Relaxed structures: BaTiF5

One point defect at a time was put into BaTiF5: F vacancy (site 1 of 3); F vacancy (site 2 of 3); H interstitial. The perfect cell has 42 atoms. Its lattice was held, and the atoms relaxed.

BaTiF5 (C2/c), spin-polarized, relaxed in r2SCAN:
{"group": "C2/c", "cell": {"a": 9.795, "b": 7.103, "c": 8.145, "beta": 114.24}, "sites": [["Ba", "4e", 0, 0.4516, 0.25], ["F", "4e", 0, 0.0605, 0.25], ["F", "8f", 0.018, 0.2796, 0.975], ["F", "8f", 0.2101, 0.0266, 0.6069], ["Ti", "4a", 0, 0, 0]]}

BaTiF5 (C2/c), spin-polarized, relaxed in PBEsol:
{"group": "C2/c", "cell": {"a": 9.728, "b": 7.044, "c": 8.1, "beta": 114.2}, "sites": [["Ba", "4e", 0, 0.4506, 0.25], ["F", "4e", 0, 0.0583, 0.25], ["F", "8f", 0.0181, 0.2807, 0.975], ["F", "8f", 0.2112, 0.0302, 0.6075], ["Ti", "4a", 0, 0, 0]]}

BaTiF5 (C2/c), spin-polarized, relaxed in r2SCAN+D3(BJ):
{"group": "C2/c", "cell": {"a": 9.77, "b": 7.088, "c": 8.123, "beta": 114.24}, "sites": [["Ba", "4e", 0, 0.4514, 0.25], ["F", "4e", 0, 0.0607, 0.25], ["F", "8f", 0.0193, 0.2797, 0.9752], ["F", "8f", 0.2104, 0.0281, 0.6074], ["Ti", "4a", 0, 0, 0]]}

A neutral F vacancy (site 1 of 3) in BaTiF5 (C2/c), 42-atom cell, spin-polarized, relaxed in r2SCAN:
41
Lattice="-3.3283 0 7.4336 9.7951 0 -0.0203 -4.8975 10.655 0.0101" pbc="T T T"
Ti -0.022 7.091 0.045
Ti 4.895 10.653 -0.009
F 4.698 1.561 0.199
F -0.236 5.094 0.17
F 4.599 8.67 0.156
F 6.606 3.439 0.773
F -3.2 10.442 0.802
F 1.631 6.963 0.948
F 4.065 3.988 1.848
Ba 4.065 6.768 1.848
F -0.832 0.427 1.858
Ba -0.832 3.215 1.858
Ba -0.832 10.327 1.858
F -3.295 6.963 2.769
F 1.525 3.439 2.924
F 1.536 10.442 2.915
F 3.433 1.561 3.498
F -1.428 5.094 3.547
F 3.532 8.67 3.54
Ti 3.235 3.553 3.71
Ti -1.642 7.091 3.672
Ti -6.559 10.653 3.726
F -1.936 1.979 3.888
F 3.06 5.544 3.934
F -1.888 9.084 3.897
F 0.124 7.296 4.311
F 0.037 0.206 4.512
F 4.948 3.665 4.49
Ba 2.401 0.324 5.565
F 2.401 3.114 5.565
Ba -2.496 3.88 5.575
F -2.496 6.689 5.575
Ba 2.401 7.455 5.565
F 2.401 10.227 5.565
F 4.766 0.206 6.618
F -0.145 3.665 6.64
F -5.116 7.296 6.84
F 1.742 5.544 7.197
F -3.057 1.979 7.262
F -3.104 9.084 7.254
Ti 1.568 3.553 7.421

A neutral F vacancy (site 1 of 3) in BaTiF5 (C2/c), 42-atom cell, spin-polarized, relaxed in PBEsol:
41
Lattice="-3.3054 0 7.3944 9.7282 0 -0.0199 -4.8641 10.5654 0.01" pbc="T T T"
Ti -0.021 7.032 0.044
Ti 4.861 10.56 -0.009
F 4.548 8.585 0.145
F 4.622 1.547 0.177
F -0.245 5.039 0.168
F 6.562 3.341 0.779
F -3.175 10.305 0.803
F 1.616 6.893 0.959
F -0.826 0.401 1.849
Ba -0.826 3.18 1.849
F 4.038 3.947 1.839
Ba 4.038 6.705 1.839
Ba -0.826 10.236 1.849
F -3.269 6.893 2.738
F 1.513 3.341 2.898
F 1.522 10.305 2.894
F 3.454 1.547 3.5
F -1.408 5.039 3.529
F 3.527 8.585 3.532
Ti 3.213 3.527 3.69
Ti -1.631 7.032 3.653
Ti -6.513 10.56 3.706
F -1.935 1.965 3.862
F 2.998 5.509 3.894
F -1.885 9.019 3.873
F 0.13 7.249 4.28
F 0.045 0.24 4.493
F 4.917 3.713 4.474
Ba 2.385 0.331 5.536
F 2.385 3.107 5.536
Ba -2.479 3.851 5.546
F -2.479 6.623 5.546
Ba 2.385 7.399 5.536
F 2.385 10.156 5.536
F 4.725 0.24 6.579
F -0.147 3.713 6.598
F -5.088 7.249 6.812
F -3.023 1.965 7.229
F 1.772 5.509 7.178
F -3.073 9.019 7.219
Ti 1.558 3.527 7.382

A neutral F vacancy (site 1 of 3) in BaTiF5 (C2/c), 42-atom cell, spin-polarized, relaxed in r2SCAN+D3(BJ):
41
Lattice="-3.32 0 7.414 9.7698 0 -0.0206 -4.8849 10.6324 0.0103" pbc="T T T"
Ti 9.767 -0.001 -0.02
Ti -0.025 7.075 0.05
F 4.559 8.653 0.147
F 4.669 1.556 0.198
F -0.255 5.082 0.166
F 6.591 3.417 0.774
F -3.194 10.392 0.805
F 1.622 6.933 0.96
F 4.055 3.982 1.843
Ba 4.055 6.753 1.843
F -0.83 0.427 1.854
Ba -0.83 3.203 1.854
Ba -0.83 10.294 1.854
F -3.282 6.933 2.747
F 1.519 3.417 2.913
F 1.534 10.392 2.902
F 3.441 1.556 3.488
F -1.405 5.082 3.541
F 3.551 8.653 3.539
Ti -1.658 -0.001 3.707
Ti 3.226 3.544 3.699
Ti -1.635 7.075 3.657
F -1.958 1.975 3.872
F 3.039 5.533 3.923
F -1.902 9.063 3.885
F 0.13 7.3 4.287
F 0.036 0.236 4.504
F 4.937 3.672 4.482
Ba 2.395 0.326 5.55
F 2.395 3.105 5.55
Ba -2.49 3.875 5.561
F -2.49 6.676 5.561
Ba 2.395 7.443 5.55
F 2.395 10.205 5.55
F 4.754 0.236 6.596
F -0.147 3.672 6.618
F -5.11 7.3 6.834
F -3.022 1.975 7.249
F 1.751 5.533 7.178
F -3.078 9.063 7.236
Ti 1.563 3.544 7.401

A neutral F vacancy (site 2 of 3) in BaTiF5 (C2/c), 42-atom cell, spin-polarized, relaxed in r2SCAN:
41
Lattice="-3.3283 0 7.4336 9.7951 0 -0.0203 -4.8975 10.655 0.0101" pbc="T T T"
Ti 0.171 7.039 0.099
F 4.71 8.583 0.131
F 4.682 1.529 0.193
F -0.245 5.074 0.155
F 6.617 3.413 0.684
F -3.211 10.479 0.783
F 1.534 7.214 1.481
F -0.886 0.37 1.803
Ba -0.852 3.165 1.83
F 4.088 3.954 1.827
Ba 4.014 6.714 1.794
F -1.094 7.491 1.838
Ba -0.848 10.215 1.835
F 1.516 3.46 2.84
F 1.513 10.288 2.934
F -3.549 6.746 3.046
F 3.376 1.503 3.435
F -1.438 5.076 3.506
F 3.613 8.625 3.567
Ti 3.215 3.496 3.667
Ti -1.803 7.056 3.679
Ti 3.229 10.603 3.67
F -2.026 1.928 3.812
F -2.077 9.045 3.85
F 3.079 5.493 3.936
F 0.02 0.28 4.458
F 4.904 3.553 4.507
F -0.12 7.311 4.539
Ba 2.206 7.421 5.389
Ba 2.368 0.299 5.537
F 2.326 3.066 5.503
Ba -2.531 3.824 5.523
F 2.422 10.16 5.543
F -2.554 6.604 5.595
F -0.157 10.649 6.573
F -0.188 3.687 6.652
F 1.768 5.526 7.129
F -3.368 8.994 7.069
F -3.174 1.927 7.185
Ti 1.552 3.519 7.382
Ti 1.555 10.592 7.386

A neutral F vacancy (site 2 of 3) in BaTiF5 (C2/c), 42-atom cell, spin-polarized, relaxed in PBEsol:
41
Lattice="-3.3054 0 7.3944 9.7282 0 -0.0199 -4.8641 10.5654 0.01" pbc="T T T"
F -0.428 5.112 0.069
Ti 0.143 6.983 0.085
F 4.574 1.5 0.178
F 4.604 8.502 0.154
F 6.566 3.293 0.718
F -3.196 10.311 0.747
F 1.684 7.048 1.158
F -0.86 0.389 1.816
Ba -0.859 3.12 1.809
F 4.054 3.926 1.839
Ba 4.078 6.624 1.843
Ba -0.891 10.17 1.827
F -0.907 7.379 1.854
F 1.47 3.471 2.827
F 1.47 10.25 2.826
F -3.43 6.884 2.983
F 3.294 1.482 3.426
F -1.492 5.014 3.458
F 3.503 8.523 3.531
Ti 3.167 10.509 3.643
Ti 3.172 3.481 3.668
Ti -1.686 6.997 3.694
F -1.978 1.936 3.813
F -1.868 8.983 3.914
F 3.072 5.479 3.956
F -0.003 0.195 4.471
F 4.88 3.533 4.492
F 0.027 7.097 4.525
Ba 2.311 0.315 5.515
F 2.291 3.032 5.488
Ba -2.511 3.789 5.496
Ba 2.258 7.374 5.456
F 2.316 10.07 5.489
F -2.472 6.602 5.586
F 4.628 0.054 6.581
F -0.204 3.748 6.624
F -3.556 8.835 6.971
F -3.127 1.928 7.153
F 1.864 5.485 7.157
Ti 1.502 10.503 7.35
Ti 1.532 3.491 7.36

A neutral F vacancy (site 2 of 3) in BaTiF5 (C2/c), 42-atom cell, spin-polarized, relaxed in r2SCAN+D3(BJ):
41
Lattice="-3.32 0 7.414 9.7698 0 -0.0206 -4.8849 10.6324 0.0103" pbc="T T T"
Ti 0.179 7.021 0.117
F 4.716 8.559 0.13
F 4.663 1.524 0.195
F -0.26 5.069 0.161
F 6.618 3.392 0.65
F -3.197 10.466 0.799
F 1.513 7.221 1.524
F -0.897 0.368 1.788
Ba -0.849 3.152 1.83
F 4.111 3.949 1.832
Ba 4 6.7 1.778
F -1.121 7.464 1.819
Ba -0.839 10.186 1.839
F 1.526 3.479 2.794
F 1.512 10.217 2.945
F -3.553 6.656 3.056
F 3.361 1.496 3.419
F -1.393 5.067 3.515
F 3.655 8.612 3.566
Ti 3.208 3.488 3.653
Ti -1.813 7.038 3.668
Ti 3.228 10.582 3.66
F -2.065 1.922 3.788
F -2.135 9.019 3.818
F 3.083 5.484 3.926
F 0.028 0.344 4.432
F 4.88 3.523 4.526
F -0.134 7.355 4.514
Ba 2.194 7.412 5.353
Ba 2.364 0.297 5.523
F 2.287 3.056 5.47
Ba -2.53 3.818 5.508
F 2.447 10.138 5.537
F -2.536 6.595 5.595
F -0.146 10.606 6.534
F -0.203 3.7 6.66
F 1.775 5.518 7.099
F -3.361 8.966 7.051
F -3.164 1.925 7.164
Ti 1.55 3.513 7.358
Ti 1.561 10.568 7.365

A neutral H interstitial in BaTiF5 (C2/c), 42-atom cell, spin-polarized, relaxed in r2SCAN:
43
Lattice="-3.3283 0 7.4336 9.7951 0 -0.0203 -4.8975 10.655 0.0101" pbc="T T T"
Ti 4.986 3.596 0.02
Ti -0.012 7.114 0.106
F 4.555 8.689 0.114
F 4.742 1.605 0.251
F -0.152 5.118 0.383
F 6.694 3.476 0.798
F -3.382 10.514 0.789
F 1.701 7.06 0.895
F 8.686 0.312 1.751
Ba 4.108 6.786 1.829
F 4.171 4.03 1.887
F -0.846 7.563 1.95
Ba -0.772 3.147 2.049
Ba -0.752 10.361 1.954
F 1.621 3.625 2.889
F -3.372 6.956 3.029
F 1.628 10.375 3.113
F 3.415 1.62 3.533
F 3.653 8.808 3.472
F -1.449 5.109 3.641
F 0.223 0.952 3.689
Ti 3.297 3.611 3.745
Ti -1.511 0.057 3.84
Ti -1.661 7.11 3.811
F 3.144 5.619 3.958
F -1.907 9.105 3.959
F -2.074 1.908 4.053
F 5.001 3.705 4.536
F 0.057 7.26 4.573
H -5.469 10.217 5.239
Ba 2.104 0.361 5.477
Ba 2.471 7.556 5.546
F 2.419 3.167 5.573
F 2.162 10.36 5.565
Ba -2.5 3.917 5.728
F -2.488 6.683 5.682
F 4.58 0.163 6.593
F -0.084 3.685 6.703
F -5.052 7.147 6.749
F 1.828 5.588 7.19
F -3.253 1.978 7.304
F -3.211 9.105 7.264
Ti 6.273 0.01 7.395

A neutral H interstitial in BaTiF5 (C2/c), 42-atom cell, spin-polarized, relaxed in PBEsol:
43
Lattice="-3.3054 0 7.3944 9.7282 0 -0.0199 -4.8641 10.5654 0.01" pbc="T T T"
Ti 4.953 3.573 0.018
Ti 0.006 7.043 0.117
F 4.532 8.609 0.114
F 4.694 1.595 0.237
F -0.151 5.065 0.384
F 6.644 3.432 0.8
F -3.371 10.445 0.78
F 1.718 6.957 0.877
F 8.616 0.331 1.711
Ba 4.103 6.726 1.819
F 4.143 3.976 1.882
F -0.808 7.472 1.953
Ba -0.737 10.287 1.953
Ba -0.768 3.087 2.05
F 1.606 3.595 2.872
F -3.322 6.88 3.006
F 1.569 10.339 3.086
F 3.566 8.682 3.399
F 3.379 1.61 3.528
F -1.413 5.063 3.634
F 0.237 0.938 3.67
Ti 3.268 3.587 3.73
Ti -1.516 0.051 3.813
Ti -1.624 7.047 3.8
F 3.119 5.58 3.933
F -1.886 9.028 3.931
F -2.057 1.951 4.033
F 4.959 3.7 4.521
F 0.076 7.217 4.568
H -5.406 10.048 5.224
Ba 2.031 0.336 5.436
F 2.392 3.166 5.543
Ba 2.498 7.539 5.512
F 2.124 10.281 5.545
Ba -2.482 3.879 5.694
F -2.466 6.645 5.653
F 4.523 0.149 6.55
F -0.091 3.684 6.682
F -5.006 7.09 6.733
F 1.839 5.544 7.148
Ti 6.214 0.015 7.346
F -3.254 1.975 7.252
F -3.172 9.019 7.253

A neutral H interstitial in BaTiF5 (C2/c), 42-atom cell, spin-polarized, relaxed in r2SCAN+D3(BJ):
43
Lattice="-3.32 0 7.414 9.7698 0 -0.0206 -4.8849 10.6324 0.0103" pbc="T T T"
Ti 4.979 3.592 0.017
Ti -0.01 7.095 0.11
F 4.526 8.669 0.106
F 4.729 1.606 0.253
F -0.154 5.106 0.389
F 6.687 3.469 0.788
F -3.378 10.48 0.792
F 1.699 7.041 0.9
F 8.652 0.316 1.741
Ba 4.103 6.773 1.821
F 4.171 4.018 1.882
F -0.842 7.54 1.949
Ba -0.754 10.338 1.947
Ba -0.77 3.132 2.049
F 1.622 3.626 2.868
F -3.362 6.932 3.025
F 1.614 10.338 3.103
F 3.405 1.619 3.52
F 3.654 8.782 3.454
F -1.433 5.098 3.636
F 0.222 0.964 3.676
Ti 3.29 3.606 3.732
Ti -1.512 0.056 3.832
Ti -1.652 7.093 3.806
F 3.136 5.608 3.949
F -2.087 1.911 4.039
F -1.908 9.083 3.951
F 4.99 3.7 4.526
F 0.062 7.247 4.57
H -5.447 10.192 5.233
Ba 2.085 0.36 5.459
Ba 2.473 7.554 5.527
F 2.41 3.166 5.553
F 2.15 10.34 5.55
Ba -2.492 3.905 5.716
F -2.48 6.671 5.672
F 4.557 0.171 6.568
F -0.083 3.683 6.686
F -5.041 7.127 6.738
F 1.835 5.577 7.164
F -3.198 9.081 7.245
F -3.239 1.973 7.286
Ti 6.248 0.01 7.374
